Triclinic NaTi2V6O13 from first principles

The starting structure is that of NaTi8O13 (R-3), with the Ti on one of its sites replaced by V.

Method
VASP relaxed the atoms and the lattice in PBE+U, with PBE PAW potentials (O, Na_pv, Ti_pv, V_pv), a 520 eV cutoff, Gaussian smearing of 0.05 eV, U = 3.25 eV on V d and 4×4×4 k-points along the computed cell's own vectors. r2SCAN was run once at that geometry, with no U, from the same starting spins. The spins are collinear and spin–orbit coupling is left out, so no moment has an orbital part. An atom's moment is the part within a sphere round it, so the atoms' moments needn't add up to the cell's. In a test, such moments on V to Ni lay typically 0.2 to 0.4 μB from measured ordered moments. In a test, a search of spin orders like the one below ended with antiparallel spins for three in four known antiferromagnets, and with parallel ones for seven in eight ferromagnets.

Computing times, on virtual CPUs of a shared Intel Xeon server
Method | k-points | Work | Runs | Total CPU time
PBE+U (VASP) | 4×4×4 | 1 cell of 22 atoms, relaxed | 15 | 35 h
r2SCAN (VASP) | 4×4×4 | 1 cell of 22 atoms, fixed geometry | 1 | 1.8 h
A total includes any relaxation, mostly from another method's geometry, and further runs for band edges, spin states, other properties or references, whose cells and meshes can differ.

The PBE+U formation energy is against the pure elements, each relaxed by the same method but with no U on V. It includes the fitted corrections of Wang et al. (2021) that the Materials Project uses: −0.687 eV for each O and −1.700 eV for each V. In a test on known compounds, such values lay typically 0.05 eV per atom from measured enthalpies, and over 0.18 in one case of ten. It doesn't show whether the crystal is stable against other compounds.

Results
Property | Method and value
Net spin moment of the 22-atom cell | PBE+U gives 9.00 μB, r2SCAN gives 9.00 μB
Formation energy | PBE+U gives −2.704 eV/atom
Volume | PBE+U gives 11.62 Å³ per atom

In PBE+U the state given has antiparallel spins that don't cancel, and a gap at the computed k-points. Its spins started with sizes of 3 μB on V. The crystal was first relaxed from a start with parallel spins, and two other patterns of signs were then tried at that geometry. The lower lay 244 meV per atom of V below the first state, so it was relaxed in its turn and is the one given. The first had parallel spins, with a net moment of 13.00 μB for this cell. An order that wasn't tried may lie lower. The relaxation kept the symmetry of the atoms and their starting spins. Any distortions of under 0.02 Å were then averaged out. The crystal started in the space group R-3 and ended in P1. That change may belong to this one state at 0 K, and need not be seen in a sample.

Structure
The crystal is triclinic (P1). Its 22-atom cell in extended XYZ format, in Å:
22
Lattice="4.0052 2.2635 4.7386 -3.9402 2.2917 4.6702 0.0569 -4.562 4.7077" pbc="T T T"
O 0.051 -4.521 4.686
O -0.186 -1.635 4.767
O 1.585 0.612 4.802
O -1.255 1.047 4.765
O 0.291 1.638 9.358
O -1.508 -0.63 9.357
O 1.333 -1.038 9.342
O 0.692 -3.195 7.134
O 2.473 1.997 7.141
O -3.012 1.022 7.029
O -0.612 3.183 7.013
O -2.414 -2.026 6.965
O 3.041 -1.039 7.048
Na 0.508 -0.062 7.08
Ti -0.009 0.011 3.893
Ti 0.051 -0.013 10.247
V 2.224 -2.474 8.247
V 1.129 3.084 8.144
V -3.162 -0.607 8.152
V -2.132 2.459 5.895
V -1.041 -3.075 5.969
V 3.29 0.631 5.895

Spin moments in μB, in the same order of atoms:
PBE+U: 0.01 −0.03 0.00 −0.01 0.00 −0.02 −0.01 0.00 −0.02 0.01 −0.01 −0.03 −0.02 0.00 0.08 0.08 1.88 2.25 1.91 1.90 2.25 −1.82
r2SCAN: 0.04 −0.03 0.00 −0.01 0.00 −0.02 −0.01 0.01 −0.01 0.01 0.00 −0.03 −0.02 0.00 0.12 0.12 1.84 2.14 1.87 1.87 2.14 −1.71